Relaxed structures from a DFT study of Er on Hf's site in HfO2 (Pca21)

They can include metastable forms and reference structures, such as a clean host or a free molecule. Learned potentials proposed many of the starting structures, and made any amorphous part.

A periodic cell (ErHf31O64, net moment 1 μB), relaxed in HSE06:
96
Lattice="10.4923 0 0 5.2462 -10.0601 0 5.2462 0 -10.1175" pbc="T T T"
Hf 15.909 -3.862 -10.105
Hf 8.033 -1.164 -10.115
Hf 13.276 -1.187 -10.102
O 11.871 -5.231 -8.859
O 9.24 -4.801 -8.857
O 11.88 -0.198 -8.853
O 14.531 -9.873 -8.833
O 19.709 -9.923 -8.786
O 17.144 -5.232 -8.836
O 14.513 -4.876 -8.849
O 6.674 -0.211 -8.792
O 16.429 -7.879 -8.297
O 13.704 -7.25 -8.322
O 8.674 -7.247 -8.34
O 5.932 -2.875 -8.294
O 11.192 -2.881 -8.302
O 8.569 -2.162 -8.283
O 13.818 -2.213 -8.304
O 11.341 -7.773 -8.206
Hf 18.188 -8.908 -7.588
Hf 15.574 -6.188 -7.57
Hf 10.268 -6.078 -7.553
Hf 12.941 -3.87 -7.579
Hf 7.672 -3.834 -7.588
Hf 5.059 -1.183 -7.571
Hf 10.332 -1.199 -7.586
Hf 12.998 -8.996 -7.52
O 9.081 -9.863 -6.297
O 14.355 -9.912 -6.293
O 6.441 -5.221 -6.324
O 11.701 -5.214 -6.305
O 14.32 -4.854 -6.324
O 9.063 -4.829 -6.317
O 6.449 -0.195 -6.298
O 11.715 -0.192 -6.333
O 7.17 -7.883 -5.79
O 9.802 -7.193 -5.796
O 15.026 -7.217 -5.802
O 7.159 -2.863 -5.769
O 12.416 -2.863 -5.771
O 4.538 -2.175 -5.77
O 9.795 -2.181 -5.768
O 12.438 -7.933 -5.717
Hf 15.923 -8.888 -5.052
Hf 10.663 -8.877 -5.036
Hf 8.044 -6.218 -5.041
Hf 13.286 -6.223 -5.045
Hf 5.409 -3.855 -5.045
Hf 10.673 -3.843 -5.027
Hf 8.045 -1.198 -5.023
Hf 13.29 -1.176 -5.046
O 9.286 -9.879 -3.78
O 14.534 -9.871 -3.793
O 6.67 -5.209 -3.805
O 11.907 -5.223 -3.783
O 9.287 -4.846 -3.793
O 14.521 -4.841 -3.799
O 6.66 -0.198 -3.78
O 11.9 -0.183 -3.818
O 5.958 -7.882 -3.267
O 8.599 -7.209 -3.271
O 13.82 -7.203 -3.258
O 8.585 -2.186 -3.255
O 11.191 -7.895 -3.227
O 5.949 -2.857 -3.246
O 11.2 -2.861 -3.238
O 3.328 -2.165 -3.238
Hf 7.705 -8.894 -2.529
Hf 12.944 -8.891 -2.526
Hf 5.071 -6.199 -2.534
Hf 10.329 -6.203 -2.52
Hf 7.697 -3.855 -2.532
Hf 12.947 -3.844 -2.519
Hf 5.08 -1.168 -2.512
Hf 10.329 -1.171 -2.515
O 14.271 -9.945 -1.305
O 6.465 -5.196 -1.278
O 11.718 -5.222 -1.26
O 3.843 -4.77 -1.271
O 9.09 -4.829 -1.274
O 1.298 -0.272 -1.315
O 6.45 -0.185 -1.257
O 9.104 -9.843 -1.249
O 7.213 -7.831 -0.806
O 4.495 -7.08 -0.783
O 12.421 -7.897 -0.705
O 9.808 -7.171 -0.693
O 1.923 -2.881 -0.683
O 7.155 -2.859 -0.724
O 9.794 -2.177 -0.704
O 4.542 -2.142 -0.7
Er 5.376 -8.89 -0.043
Hf 10.663 -8.882 0
Hf 8.028 -6.19 -0.038
Hf 13.294 -6.185 -0.021
Hf 5.408 -3.842 -0.015

A periodic cell (ErHf31O64, charge +1), relaxed in DD-RSH-CAM:
96
Lattice="10.4923 0 0 5.2462 -10.0601 0 5.2462 0 -10.1175" pbc="T T T"
Hf 15.885 -8.878 -10.106
Hf 13.337 -6.07 -10.074
Hf 10.648 -3.86 -10.103
Hf 15.888 -3.796 -10.086
Hf 8.033 -1.169 -10.107
Hf 13.235 -1.188 -10.08
Hf 18.373 -6.129 -10.027
Er 10.563 -9.061 -9.941
O 14.532 -9.878 -8.854
O 11.882 -5.217 -8.852
O 9.244 -4.858 -8.851
O 11.855 -0.178 -8.854
O 17.117 -5.186 -8.807
O 14.525 -4.855 -8.838
O 6.695 -0.255 -8.774
O 19.648 -10.02 -8.714
O 8.698 -7.321 -8.512
O 16.497 -7.83 -8.371
O 13.838 -7.226 -8.36
O 5.946 -2.871 -8.271
O 11.196 -2.859 -8.331
O 13.823 -2.267 -8.312
O 8.595 -2.191 -8.321
O 11.255 -7.89 -8.128
Hf 18.185 -8.914 -7.587
Hf 10.316 -6.217 -7.567
Hf 10.306 -1.189 -7.581
Hf 12.945 -8.883 -7.537
Hf 15.549 -6.219 -7.549
Hf 12.914 -3.866 -7.543
Hf 7.706 -3.826 -7.545
Hf 5.062 -1.221 -7.509
O 9.065 -9.879 -6.262
O 14.329 -9.898 -6.314
O 6.439 -5.208 -6.316
O 11.678 -5.235 -6.29
O 9.059 -4.869 -6.313
O 14.302 -4.867 -6.311
O 6.444 -0.189 -6.278
O 11.702 -0.19 -6.341
O 7.143 -7.863 -5.863
O 9.755 -7.22 -5.801
O 15.005 -7.218 -5.797
O 12.378 -2.863 -5.774
O 7.144 -2.833 -5.781
O 4.503 -2.192 -5.763
O 9.765 -2.198 -5.784
O 12.436 -7.916 -5.69
Hf 15.903 -8.893 -5.08
Hf 8.036 -6.232 -5.055
Hf 5.415 -3.846 -5.066
Hf 10.656 -8.884 -5.043
Hf 13.274 -6.213 -5.008
Hf 10.648 -3.856 -5.021
Hf 8.037 -1.161 -5.033
Hf 13.267 -1.195 -5.043
O 9.261 -9.881 -3.768
O 14.535 -9.859 -3.79
O 6.665 -5.185 -3.82
O 11.911 -5.213 -3.752
O 9.273 -4.855 -3.78
O 14.525 -4.802 -3.795
O 6.644 -0.184 -3.774
O 11.887 -0.184 -3.829
O 6.031 -7.853 -3.38
O 8.586 -7.226 -3.274
O 5.96 -2.831 -3.277
O 8.6 -2.158 -3.258
O 11.202 -7.864 -3.245
O 13.908 -7.204 -3.207
O 11.209 -2.858 -3.219
O 3.312 -2.175 -3.234
Hf 5.186 -6.14 -2.658
Hf 7.697 -8.948 -2.605
Hf 12.936 -8.878 -2.538
Hf 10.299 -6.205 -2.521
Hf 12.945 -3.865 -2.487
Hf 7.699 -3.812 -2.53
Hf 5.071 -1.177 -2.513
Hf 10.315 -1.159 -2.504
O 14.239 -9.919 -1.272
O 6.484 -5.079 -1.317
O 1.287 -0.213 -1.303
O 6.401 -0.144 -1.252
O 9.048 -9.834 -1.24
O 11.646 -5.203 -1.225
O 3.839 -5.079 -1.247
O 9.09 -4.782 -1.248
O 6.884 -7.623 -0.853
O 5.503 -7.222 -0.867
O 9.675 -7.223 -0.75
O 4.5 -2.217 -0.76
O 12.476 -7.844 -0.747
O 1.936 -2.904 -0.674
O 7.138 -2.815 -0.737
O 9.802 -2.122 -0.688

A periodic cell (ErHf31O64, charge -1), relaxed in DD-RSH-CAM:
96
Lattice="10.4923 0 0 5.2462 -10.0601 0 5.2462 0 -10.1175" pbc="T T T"
Er 10.621 -8.863 -10.09
Hf 15.901 -8.882 -10.105
Hf 13.292 -6.206 -10.111
Hf 10.648 -3.851 -10.111
Hf 15.908 -3.855 -10.095
Hf 8.026 -1.161 -10.109
Hf 13.268 -1.189 -10.093
O 11.904 -5.215 -8.856
O 9.275 -4.852 -8.852
O 11.876 -0.196 -8.853
O 19.691 -9.956 -8.783
O 14.525 -9.882 -8.847
O 17.151 -5.214 -8.841
O 14.536 -4.86 -8.846
O 6.687 -0.231 -8.787
O 16.462 -7.89 -8.307
O 8.608 -7.237 -8.344
O 13.846 -7.22 -8.322
O 5.953 -2.868 -8.298
O 11.204 -2.863 -8.309
O 8.591 -2.194 -8.31
O 13.832 -2.228 -8.312
O 11.252 -7.859 -8.161
Hf 12.943 -8.89 -7.557
Hf 18.193 -8.906 -7.586
Hf 10.318 -6.205 -7.566
Hf 15.573 -6.214 -7.58
Hf 7.697 -3.856 -7.577
Hf 12.943 -3.872 -7.575
Hf 5.075 -1.183 -7.564
Hf 10.314 -1.183 -7.586
O 9.078 -9.877 -6.291
O 14.33 -9.894 -6.314
O 6.451 -5.213 -6.318
O 11.698 -5.217 -6.311
O 9.07 -4.851 -6.315
O 14.323 -4.858 -6.322
O 6.448 -0.187 -6.289
O 11.703 -0.187 -6.331
O 7.162 -7.884 -5.789
O 9.783 -7.2 -5.768
O 15.03 -7.209 -5.789
O 7.156 -2.853 -5.784
O 12.403 -2.86 -5.776
O 4.529 -2.183 -5.774
O 9.78 -2.183 -5.784
O 12.431 -7.911 -5.719
Hf 15.913 -8.888 -5.054
Hf 10.662 -8.882 -5.038
Hf 8.04 -6.212 -5.042
Hf 13.288 -6.211 -5.04
Hf 5.418 -3.856 -5.049
Hf 10.659 -3.854 -5.042
Hf 8.04 -1.178 -5.04
Hf 13.284 -1.177 -5.041
O 9.292 -9.888 -3.781
O 14.539 -9.879 -3.795
O 6.675 -5.195 -3.798
O 11.91 -5.207 -3.787
O 9.29 -4.852 -3.788
O 14.53 -4.846 -3.799
O 6.666 -0.183 -3.775
O 11.904 -0.167 -3.817
O 5.958 -7.874 -3.267
O 8.596 -7.21 -3.268
O 13.823 -7.206 -3.263
O 5.954 -2.848 -3.257
O 11.199 -2.849 -3.253
O 8.585 -2.188 -3.267
O 11.197 -7.887 -3.239
O 3.33 -2.169 -3.246
Hf 7.701 -8.887 -2.516
Hf 12.943 -8.886 -2.516
Hf 5.07 -6.194 -2.521
Hf 10.326 -6.206 -2.517
Hf 7.698 -3.851 -2.519
Hf 12.94 -3.84 -2.514
Hf 5.08 -1.17 -2.507
Hf 10.325 -1.17 -2.507
O 14.258 -9.955 -1.299
O 9.093 -9.858 -1.254
O 6.448 -5.184 -1.272
O 11.703 -5.207 -1.262
O 3.826 -4.775 -1.27
O 9.075 -4.846 -1.264
O 1.282 -0.254 -1.309
O 6.434 -0.172 -1.254
O 7.222 -7.828 -0.796
O 4.483 -7.082 -0.788
O 12.412 -7.892 -0.717
O 9.815 -7.181 -0.715
O 1.91 -2.868 -0.701
O 7.144 -2.852 -0.732
O 4.535 -2.157 -0.714
O 9.781 -2.186 -0.715
Hf 13.29 -6.189 -0.009

A periodic cell (ErHf31O64, net moment 1 μB), relaxed in DD-RSH-CAM:
96
Lattice="10.4923 0 0 5.2462 -10.0601 0 5.2462 0 -10.1175" pbc="T T T"
Hf 15.908 -8.881 -10.11
Hf 15.906 -3.859 -10.103
Hf 8.029 -1.163 -10.106
Hf 13.272 -1.191 -10.094
O 9.235 -4.802 -8.851
O 14.549 -9.89 -8.826
O 19.715 -9.935 -8.785
O 11.863 -5.235 -8.849
O 17.144 -5.22 -8.837
O 14.519 -4.882 -8.849
O 6.69 -0.185 -8.787
O 11.891 -0.19 -8.849
O 16.451 -7.877 -8.307
O 8.681 -7.246 -8.347
O 13.719 -7.248 -8.326
O 5.939 -2.86 -8.308
O 11.201 -2.879 -8.313
O 8.578 -2.168 -8.289
O 13.828 -2.225 -8.311
O 11.324 -7.767 -8.208
Hf 18.199 -8.904 -7.583
Hf 15.566 -6.202 -7.571
Hf 12.943 -3.874 -7.573
Hf 7.66 -3.826 -7.584
Hf 5.067 -1.177 -7.565
Hf 10.342 -1.204 -7.576
Hf 13.026 -8.975 -7.517
Hf 10.249 -6.059 -7.539
O 9.079 -9.871 -6.292
O 14.353 -9.922 -6.292
O 6.429 -5.212 -6.324
O 11.683 -5.198 -6.301
O 14.311 -4.867 -6.321
O 9.048 -4.834 -6.314
O 6.451 -0.175 -6.301
O 11.712 -0.18 -6.332
O 7.162 -7.876 -5.798
O 9.789 -7.195 -5.808
O 15.017 -7.231 -5.809
O 7.146 -2.853 -5.779
O 12.407 -2.853 -5.781
O 4.53 -2.181 -5.782
O 9.786 -2.192 -5.776
O 12.43 -7.922 -5.73
Hf 10.665 -8.872 -5.033
Hf 15.925 -8.891 -5.042
Hf 8.036 -6.22 -5.03
Hf 13.28 -6.225 -5.04
Hf 5.406 -3.854 -5.041
Hf 10.673 -3.838 -5.012
Hf 8.042 -1.2 -5.017
Hf 13.291 -1.175 -5.04
O 9.298 -9.888 -3.777
O 14.542 -9.885 -3.791
O 6.675 -5.198 -3.801
O 11.916 -5.211 -3.779
O 9.293 -4.857 -3.791
O 14.531 -4.854 -3.798
O 6.667 -0.186 -3.779
O 11.911 -0.171 -3.816
O 5.968 -7.876 -3.272
O 8.61 -7.219 -3.281
O 13.832 -7.214 -3.272
O 5.959 -2.85 -3.254
O 8.593 -2.198 -3.266
O 11.202 -7.886 -3.24
O 11.213 -2.853 -3.245
O 3.339 -2.174 -3.247
Hf 7.715 -8.893 -2.52
Hf 12.944 -8.888 -2.522
Hf 5.073 -6.201 -2.524
Hf 10.333 -6.204 -2.515
Hf 7.699 -3.859 -2.522
Hf 12.952 -3.844 -2.51
Hf 5.083 -1.169 -2.505
Hf 10.33 -1.179 -2.513
O 14.263 -9.96 -1.307
O 6.46 -5.19 -1.273
O 11.711 -5.212 -1.258
O 3.836 -4.779 -1.266
O 9.082 -4.844 -1.268
O 1.291 -0.268 -1.319
O 6.443 -0.175 -1.254
O 9.098 -9.855 -1.243
O 7.203 -7.828 -0.813
O 4.48 -7.088 -0.795
O 12.412 -7.891 -0.715
O 9.803 -7.181 -0.708
O 1.915 -2.872 -0.691
O 7.145 -2.853 -0.731
O 4.533 -2.153 -0.707
O 9.784 -2.185 -0.715
Er 5.366 -8.894 -0.051
Hf 8.028 -6.204 -0.017
Hf 13.29 -6.188 -0.016
Hf 5.405 -3.848 -0.011
